Relaxed structures: Pb2CdSeTe2

In Pb2CdSeTe2, one Te atom in 8 (next to 6 Pb) was replaced by P, S or Sb. All runs used one cell of 24 atoms, in which the atoms and the lattice relaxed.

Pb2CdSeTe2 (P3m1), relaxed in optPBE-vdW (VASP):
{"group": "P3m1", "cell": {"a": 4.481, "c": 10.945}, "sites": [["Cd", "1b", "1/3", "2/3", 0.1557], ["Pb", "1a", 0, 0, 0.4931], ["Pb", "1c", "2/3", "1/3", 0.8554], ["Se", "1a", 0, 0, 0.0163], ["Te", "1b", "1/3", "2/3", 0.6724], ["Te", "1c", "2/3", "1/3", 0.3071]]}

Pb2CdSeTe2 (P3m1), relaxed in HISS+SOC (our DFT code) (doubtful: this method may have relaxed the cell to another structure than the given one):
{"group": "P3m1", "cell": {"a": 4.382, "c": 11.394}, "sites": [["Cd", "1b", "1/3", "2/3", 0.8753], ["Pb", "1a", 0, 0, 0.5223], ["Pb", "1c", "2/3", "1/3", 0.162], ["Se", "1a", 0, 0, 0.9577], ["Te", "1b", "1/3", "2/3", 0.3109], ["Te", "1c", "2/3", "1/3", 0.6719]]}

P substituting for Te (next to 6 Pb) in Pb2CdSeTe2 (P3m1), 1 in 8, relaxed in r2SCAN (our DFT code):
{"group": "P3m1", "cell": {"a": 8.781, "c": 10.71}, "sites": [["Cd", "1a", 0, 0, 0.8476], ["Cd", "3d", 0.0025, 0.5013, 0.848], ["P", "1a", 0, 0, 0.3283], ["Pb", "1b", "1/3", "2/3", 0.5103], ["Pb", "1c", "2/3", "1/3", 0.1439], ["Pb", "3d", 0.1539, 0.3078, 0.1595], ["Pb", "3d", 0.311, 0.1555, 0.4958], ["Se", "1b", "1/3", "2/3", 0.9785], ["Se", "3d", 0.3286, 0.1643, 0.9821], ["Te", "1c", "2/3", "1/3", 0.6946], ["Te", "3d", 0.1658, 0.3316, 0.6885], ["Te", "3d", 0.5006, 0.0013, 0.3251]]}

P substituting for Te (next to 6 Pb) in Pb2CdSeTe2 (P3m1), 1 in 8, relaxed in PBEsol (VASP):
{"group": "P3m1", "cell": {"a": 8.685, "c": 10.524}, "sites": [["Cd", "1a", 0, 0, 0.8461], ["Cd", "3d", 0.002, 0.501, 0.8486], ["P", "1a", 0, 0, 0.3276], ["Pb", "1b", "1/3", "2/3", 0.5081], ["Pb", "1c", "2/3", "1/3", 0.1429], ["Pb", "3d", 0.1543, 0.3087, 0.1588], ["Pb", "3d", 0.3115, 0.1557, 0.4969], ["Se", "1b", "1/3", "2/3", 0.9828], ["Se", "3d", 0.3306, 0.1653, 0.9803], ["Te", "1c", "2/3", "1/3", 0.69], ["Te", "3d", 0.1666, 0.3332, 0.6908], ["Te", "3d", 0.5008, 0.0015, 0.3253]]}

P substituting for Te (next to 6 Pb) in Pb2CdSeTe2 (P3m1), 1 in 8, relaxed in optPBE-vdW (VASP):
{"group": "P3m1", "cell": {"a": 8.901, "c": 10.803}, "sites": [["Cd", "1a", 0, 0, 0.8462], ["Cd", "3d", 0.0015, 0.5008, 0.8461], ["P", "1a", 0, 0, 0.3285], ["Pb", "1b", "1/3", "2/3", 0.5091], ["Pb", "1c", "2/3", "1/3", 0.144], ["Pb", "3d", 0.1549, 0.3098, 0.1581], ["Pb", "3d", 0.3094, 0.1547, 0.4948], ["Se", "1b", "1/3", "2/3", 0.9816], ["Se", "3d", 0.3292, 0.1646, 0.9837], ["Te", "1c", "2/3", "1/3", 0.6943], ["Te", "3d", 0.166, 0.3319, 0.6896], ["Te", "3d", 0.5006, 0.0012, 0.3264]]}

S substituting for Te (next to 6 Pb) in Pb2CdSeTe2 (P3m1), 1 in 8, relaxed in r2SCAN (our DFT code):
{"group": "P3m1", "cell": {"a": 8.766, "c": 10.9}, "sites": [["Cd", "1a", 0, 0, 0.8442], ["Cd", "3d", 0.014, 0.507, 0.8605], ["Pb", "1b", "1/3", "2/3", 0.507], ["Pb", "1c", "2/3", "1/3", 0.1427], ["Pb", "3d", 0.1559, 0.3118, 0.1589], ["Pb", "3d", 0.3279, 0.164, 0.5083], ["S", "1a", 0, 0, 0.3035], ["Se", "1b", "1/3", "2/3", 0.9893], ["Se", "3d", 0.3371, 0.1686, 0.9733], ["Te", "1c", "2/3", "1/3", 0.6668], ["Te", "3d", 0.1686, 0.3371, 0.6908], ["Te", "3d", 0.5008, 0.0016, 0.3236]]}

S substituting for Te (next to 6 Pb) in Pb2CdSeTe2 (P3m1), 1 in 8, relaxed in PBEsol (VASP):
{"group": "P3m1", "cell": {"a": 8.67, "c": 10.643}, "sites": [["Cd", "1a", 0, 0, 0.8422], ["Cd", "3d", 0.0081, 0.504, 0.8548], ["Pb", "1b", "1/3", "2/3", 0.5047], ["Pb", "1c", "2/3", "1/3", 0.1406], ["Pb", "3d", 0.1569, 0.3139, 0.1564], ["Pb", "3d", 0.3228, 0.1614, 0.5047], ["S", "1a", 0, 0, 0.3147], ["Se", "1b", "1/3", "2/3", 0.9929], ["Se", "3d", 0.3351, 0.1675, 0.9763], ["Te", "1c", "2/3", "1/3", 0.6731], ["Te", "3d", 0.1689, 0.3379, 0.6932], ["Te", "3d", 0.5013, 0.0027, 0.3253]]}

S substituting for Te (next to 6 Pb) in Pb2CdSeTe2 (P3m1), 1 in 8, relaxed in optPBE-vdW (VASP):
{"group": "P3m1", "cell": {"a": 8.877, "c": 10.972}, "sites": [["Cd", "1a", 0, 0, 0.8421], ["Cd", "3d", 0.0131, 0.5065, 0.8583], ["Pb", "1b", "1/3", "2/3", 0.5051], ["Pb", "1c", "2/3", "1/3", 0.1419], ["Pb", "3d", 0.1557, 0.3115, 0.1587], ["Pb", "3d", 0.3275, 0.1637, 0.507], ["S", "1a", 0, 0, 0.3081], ["Se", "1b", "1/3", "2/3", 0.9918], ["Se", "3d", 0.3361, 0.1681, 0.9754], ["Te", "1c", "2/3", "1/3", 0.6687], ["Te", "3d", 0.1686, 0.3373, 0.6906], ["Te", "3d", 0.501, 0.0019, 0.3241]]}

S substituting for Te (next to 6 Pb) in Pb2CdSeTe2 (P3m1), 1 in 8, relaxed in HISS+SOC (our DFT code) (doubtful: this method may have relaxed the cell to another structure than the given one):
{"group": "P3m1", "cell": {"a": 8.694, "c": 11.285}, "sites": [["Cd", "1a", 0, 0, 0.868], ["Cd", "3d", 0.0082, 0.5041, 0.8759], ["Pb", "1b", "1/3", "2/3", 0.5222], ["Pb", "1c", "2/3", "1/3", 0.1608], ["Pb", "3d", 0.1575, 0.3149, 0.1668], ["Pb", "3d", 0.3255, 0.1627, 0.516], ["S", "1a", 0, 0, 0.2918], ["Se", "1b", "1/3", "2/3", 0.9727], ["Se", "3d", 0.3343, 0.1672, 0.9587], ["Te", "1c", "2/3", "1/3", 0.655], ["Te", "3d", 0.1681, 0.3363, 0.678], ["Te", "3d", 0.5003, 0.0006, 0.3145]]}

Sb substituting for Te (next to 6 Pb) in Pb2CdSeTe2 (P3m1), 1 in 8, relaxed in r2SCAN (our DFT code):
{"group": "P3m1", "cell": {"a": 8.823, "c": 10.814}, "sites": [["Cd", "1a", 0, 0, 0.8475], ["Cd", "3d", 0.0022, 0.5011, 0.8468], ["Pb", "1b", "1/3", "2/3", 0.5085], ["Pb", "1c", "2/3", "1/3", 0.1451], ["Pb", "3d", 0.1618, 0.3237, 0.15], ["Pb", "3d", 0.3267, 0.1633, 0.504], ["Sb", "1a", 0, 0, 0.3312], ["Se", "1b", "1/3", "2/3", 0.9771], ["Se", "3d", 0.33, 0.165, 0.9814], ["Te", "1c", "2/3", "1/3", 0.6997], ["Te", "3d", 0.1664, 0.3328, 0.6895], ["Te", "3d", 0.5007, 0.0014, 0.3252]]}

Sb substituting for Te (next to 6 Pb) in Pb2CdSeTe2 (P3m1), 1 in 8, relaxed in PBEsol (VASP):
{"group": "P3m1", "cell": {"a": 8.73, "c": 10.622}, "sites": [["Cd", "1a", 0, 0, 0.8461], ["Cd", "3d", 0.0022, 0.5011, 0.8479], ["Pb", "1b", "1/3", "2/3", 0.5064], ["Pb", "1c", "2/3", "1/3", 0.1436], ["Pb", "3d", 0.162, 0.3239, 0.1498], ["Pb", "3d", 0.3276, 0.1638, 0.5052], ["Sb", "1a", 0, 0, 0.331], ["Se", "1b", "1/3", "2/3", 0.9794], ["Se", "3d", 0.331, 0.1655, 0.98], ["Te", "1c", "2/3", "1/3", 0.6982], ["Te", "3d", 0.167, 0.3341, 0.6909], ["Te", "3d", 0.5009, 0.0018, 0.3247]]}

Sb substituting for Te (next to 6 Pb) in Pb2CdSeTe2 (P3m1), 1 in 8, relaxed in optPBE-vdW (VASP):
{"group": "P3m1", "cell": {"a": 8.942, "c": 10.916}, "sites": [["Cd", "1a", 0, 0, 0.8449], ["Cd", "3d", 0.0024, 0.5012, 0.8454], ["Pb", "1b", "1/3", "2/3", 0.5063], ["Pb", "1c", "2/3", "1/3", 0.1442], ["Pb", "3d", 0.1621, 0.3241, 0.149], ["Pb", "3d", 0.3269, 0.1635, 0.5038], ["Sb", "1a", 0, 0, 0.3319], ["Se", "1b", "1/3", "2/3", 0.9803], ["Se", "3d", 0.3304, 0.1652, 0.983], ["Te", "1c", "2/3", "1/3", 0.6998], ["Te", "3d", 0.1667, 0.3334, 0.6903], ["Te", "3d", 0.5009, 0.0017, 0.3261]]}
